Relaxed structures: HgZnSSe

Biaxial strain was applied to HgZnSSe in the (0001) plane. Positive strain is tensile. Indices refer to the conventional cell of the ordered crystal (R3m). The atoms and the rest of the lattice relaxed, so that the only stress is the imposed one.

HgZnSSe (R3m), -1% biaxial strain in the (0001) plane, relaxed in PBEsol:
{"group": "R3m", "cell": {"a": 4.006, "c": 81.045}, "sites": [["Hg", "3a", 0, 0, 0.3734], ["Hg", "3a", 0, 0, 0.6239], ["Hg", "3a", 0, 0, 0.7538], ["Hg", "3a", 0, 0, 0.8776], ["S", "3a", 0, 0, 0.0278], ["S", "3a", 0, 0, 0.2782], ["S", "3a", 0, 0, 0.7847], ["S", "3a", 0, 0, 0.9083], ["Se", "3a", 0, 0, 0.1563], ["Se", "3a", 0, 0, 0.4056], ["Se", "3a", 0, 0, 0.5294], ["Se", "3a", 0, 0, 0.6561], ["Zn", "3a", 0, 0, 0.1262], ["Zn", "3a", 0, 0, 0.2498], ["Zn", "3a", 0, 0, 0.4995], ["Zn", "3a", 0, 0, 0.9994]]}

HgZnSSe (R3m), +1% biaxial strain in the (0001) plane, relaxed in PBEsol:
{"group": "R3m", "cell": {"a": 4.087, "c": 79.787}, "sites": [["Hg", "3a", 0, 0, 0.1228], ["Hg", "3a", 0, 0, 0.2467], ["Hg", "3a", 0, 0, 0.3765], ["Hg", "3a", 0, 0, 0.6271], ["S", "3a", 0, 0, 0.0914], ["S", "3a", 0, 0, 0.2151], ["S", "3a", 0, 0, 0.7214], ["S", "3a", 0, 0, 0.9718], ["Se", "3a", 0, 0, 0.3435], ["Se", "3a", 0, 0, 0.4702], ["Se", "3a", 0, 0, 0.5942], ["Se", "3a", 0, 0, 0.8434], ["Zn", "3a", 0, 0, 0.0008], ["Zn", "3a", 0, 0, 0.5006], ["Zn", "3a", 0, 0, 0.7503], ["Zn", "3a", 0, 0, 0.874]]}

HgZnSSe (R3m), +2% biaxial strain in the (0001) plane, relaxed in PBEsol:
{"group": "R3m", "cell": {"a": 4.128, "c": 79.179}, "sites": [["Hg", "3a", 0, 0, 0.3727], ["Hg", "3a", 0, 0, 0.6233], ["Hg", "3a", 0, 0, 0.7531], ["Hg", "3a", 0, 0, 0.877], ["S", "3a", 0, 0, 0.0283], ["S", "3a", 0, 0, 0.2788], ["S", "3a", 0, 0, 0.7849], ["S", "3a", 0, 0, 0.9088], ["Se", "3a", 0, 0, 0.1567], ["Se", "3a", 0, 0, 0.4059], ["Se", "3a", 0, 0, 0.53], ["Se", "3a", 0, 0, 0.6566], ["Zn", "3a", 0, 0, 0.1259], ["Zn", "3a", 0, 0, 0.2496], ["Zn", "3a", 0, 0, 0.4993], ["Zn", "3a", 0, 0, 0.9991]]}

HgZnSSe (R3m), +2% biaxial strain in the (0001) plane, other dimensions held, relaxed in PBEsol:
{"group": "R3m", "cell": {"a": 4.128, "c": 80.409}, "sites": [["Hg", "3a", 0, 0, 0.3729], ["Hg", "3a", 0, 0, 0.6234], ["Hg", "3a", 0, 0, 0.7532], ["Hg", "3a", 0, 0, 0.8771], ["S", "3a", 0, 0, 0.0282], ["S", "3a", 0, 0, 0.2787], ["S", "3a", 0, 0, 0.7847], ["S", "3a", 0, 0, 0.9085], ["Se", "3a", 0, 0, 0.1566], ["Se", "3a", 0, 0, 0.4058], ["Se", "3a", 0, 0, 0.5299], ["Se", "3a", 0, 0, 0.6565], ["Zn", "3a", 0, 0, 0.126], ["Zn", "3a", 0, 0, 0.2498], ["Zn", "3a", 0, 0, 0.4994], ["Zn", "3a", 0, 0, 0.9993]]}
